Trigonal Re3Si2Te6 from first principles

This crystal was modelled from Mn3Si2Te6 (P-31c) by replacing Mn by Re.

Method
Structure relaxed by r2SCAN in the program VASP. Relaxed separately: PBEsol (VASP) and the machine-learned potential PET-OMat-S.

Computing times, on virtual CPUs of a shared Intel Xeon server
Method | k-points | One run
r2SCAN (VASP) | 5×5×3 | not given
r2SCAN (GPAW) | 5×5×3 | 14 min on 8 CPUs
PBEsol (VASP) | 5×5×3 | not given
MS0 (VASP) | 5×5×3 | not given
HSE06 (VASP) | 3×3×1 | not given
HSEsol (VASP) | 3×3×1 | not given
PET-OMat-S | n/a | under 1 s on 1 CPU
One run is the wall time to compute the 22-atom cell from scratch, at fixed geometry with those k-points, plus any analysis of its bands, orbitals and charges, which differs between methods.

The cell's proportions changed by 39% as it relaxed. The density of states is a broadened average over interpolated bands, and can be 20% or more from the value at the Fermi level itself.

Properties
Formation energy (eV/atom): r2SCAN gives 0.345, PBEsol gives 0.318, PET-OMat-S gives 0.299
Volume per atom (Å³): r2SCAN gives 23.11, PBEsol gives 22.56, PET-OMat-S gives 23.66
Bulk modulus (GPa): PET-OMat-S gives 80
Density of states within 0.4 eV of E_F (states/eV per atom): r2SCAN gives 0.57, PBEsol gives 0.59

It has no band gap in r2SCAN, and the states at the Fermi level are mainly Re d.

Stability
At 0 K, PET-OMat-S finds no imaginary vibration at the zone centre. In r2SCAN it is unstable against its elements.

Structure
data_Re3Si2Te6
_symmetry_space_group_name_H-M 'P-31c'
_symmetry_Int_Tables_number 163
_cell_length_a 7.413
_cell_length_b 7.413
_cell_length_c 10.682
_cell_angle_alpha 90
_cell_angle_beta 90
_cell_angle_gamma 120
loop_
_atom_site_label
_atom_site_fract_x
_atom_site_fract_y
_atom_site_fract_z
Si1 0 0 0.1247
Re1 0.3333 0.6667 0.25
Re2 0.3333 0.6667 0.0038
Te1 0.3596 0.0075 0.125